Ge2TeS2 (Cc)

The starting structure is a calculated one from the Alexandria database (agm003395383).

We optimised the atoms and lattice with plane-wave PBEsol in our DFT code, keeping the symmetry. For comparison we relaxed it with the hybrid HSE06 (VASP), the machine-learned potential PET-MAD-S 1.6 and r2SCAN (our DFT code).

Computing times, on virtual CPUs of a shared AMD EPYC server
Method | k-points | One run
PBEsol (our DFT code) | 4×4×5 | 62 s on 1 CPU
r2SCAN (our DFT code) | 4×4×5 | 59 s on 1 CPU
DD-RSH-CAM (VASP) | 2×2×3 | not given
HSE06 (VASP) | 2×2×3 | not given
HSE06 (our DFT code) | 2×2×3 | 91 s on 1 CPU
PET-MAD-S 1.6 | n/a | under 1 s on 1 CPU
One run is the wall time to compute the 10-atom cell from scratch, at fixed geometry with those k-points, plus any analysis of its bands, orbitals and charges, which differs between methods. One run of DD-RSH-CAM (VASP) leaves out the run for its permittivity. Semilocal runs correct the energies, forces and stresses of HSE06 (VASP) and HSE06 (our DFT code) for a coarse k-mesh, and a single run's time leaves them out.

Spin-orbit coupling is left out of the properties listed below, though the crystal holds Te. The formation energy's elemental references include the S8 molecule. The HSE06 k-mesh is coarse, which can put its gap about 0.05 eV off.

Monoclinic, Cc (No. 9), with a = 9.060 Å, b = 14.388 Å, c = 6.710 Å, β = 130.9°
S 4a (0.180, 0.4141, 0.227), 4a (0.076, 0.2006, 0.914)
Ge 4a (0.500, 0.5610, 0.001), 4a (0.283, 0.2599, 0.354)
Te 4a (0.157, 0.0884, 0.494)

Property | PBEsol | HSE06 | PET-MAD-S 1.6 | r2SCAN
Band gap (eV) | 0.97 | 2.20 | n/a | 1.69
Formation energy (eV/atom) | −0.122 | −0.151 | −0.165 | −0.159
Volume per atom (Å³) | 33.07 | 35.94 | 35.53 | 35.50
Mean static permittivity | 12.0 | n/a | n/a | 8.1
Bulk modulus (GPa) | 8 | n/a | 9 | 8
Harmonic-mean electron mass (m_e) | 0.839 | n/a | n/a | n/a

In PBEsol the gap is indirect; the valence edge is mainly S p and Te p; the conduction edge is mainly S p, Te p, Ge s and Ge p. PBEsol+D3(BJ) in the program GPAW has no result, as its cell changes shape by over a third as it relaxes. Rev-vdW-DF2 in the program VASP has no result, as its relaxation didn't settle in 14 steps.

At 0 K, PBEsol finds no imaginary vibration at the zone centre.